Computed properties of Sn8SSe3Te4 (R-3m)

This crystal was derived from Pb8SSe3Te4 (R-3m) by replacing Pb by Sn.

How was it computed?
We optimised the atoms and lattice with plane-wave r2SCAN in our DFT code, keeping the symmetry. For comparison we relaxed it with PBEsol (our DFT code), the machine-learned potential PET-MAD-S 1.6 and GAM (VASP).

Computing times, on virtual CPUs of a shared AMD EPYC server
Method | k-points | One run
r2SCAN (our DFT code) | 3×3×3 | 69 s on 1 CPU
r2SCAN (VASP) | 3×3×3 | not given
PBEsol (our DFT code) | 3×3×3 | 32 s on 1 CPU
GAM (VASP) | 3×3×3 | not given
r2SCAN+rVV10+SOC (our DFT code) | 3×3×3 | 59 s on 4 CPUs
HSE06 (our DFT code) | 2×2×2 | 64 s on 2 CPUs
PET-MAD-S 1.6 | n/a | under 1 s on 1 CPU
One run is the wall time to compute the 16-atom cell from scratch, at fixed geometry with those k-points, plus any analysis of its bands, orbitals and charges, which differs between methods. Semilocal runs correct the energies, forces and stresses of HSE06 (our DFT code) for a coarse k-mesh, and a single run's time leaves them out.

Spin-orbit coupling is left out of the properties listed below, though the crystal holds Te. The formation energy's elemental references include the S8 molecule. GAM is a nonseparable gradient functional of the Minnesota family, made for molecules, including those with transition metals. GAM typically makes a semiconductor's gap 0.7 eV too narrow.

Where are the atoms?
The crystal is trigonal, R-3m (No. 166, hexagonal axes), with a = 8.728 Å, c = 21.187 Å. Its sites are S 3b (0, 0, 1/2); Se 9d (0, 1/2, 1/2); Te 3a (0, 0, 0), 9e (0, 1/2, 0); Sn 6c (0, 0, 0.2442), 18h (0.1691, 0.3381, 0.0901).

What is known of its stability?
The polar vibrations of monochalcogenides of Ge, Sn or Pb are sensitive to the pseudopotential, the basis and, with a narrow gap or none, the k-mesh. Under one functional, two programs can differ on them by tens of cm⁻¹, and even on whether the cell is stable, so a difference between methods needn't come from the functional. At 0 K, r2SCAN finds it unstable, with imaginary vibration at the zone centre (down to 78i cm⁻¹).

What does the calculation predict?
Property | r2SCAN | PBEsol | PET-MAD-S 1.6 | GAM
Band gap (eV) | 0.00 | 0.00 | n/a | 0.15
Formation energy (eV/atom) | −0.327 | −0.374 | −0.337 | −0.229
Volume per atom (Å³) | 29.12 | 28.04 | 29.56 | 32.79
Bulk modulus (GPa) | n/a | 53 | 43 | n/a
Shear modulus (GPa) | n/a | 30 | 23 | n/a
Debye temperature from elasticity (K) | n/a | 237 | 208 | n/a
Highest TO phonon at Γ (cm⁻¹) | 144 | 150 | 132 | n/a

It has no band gap in r2SCAN.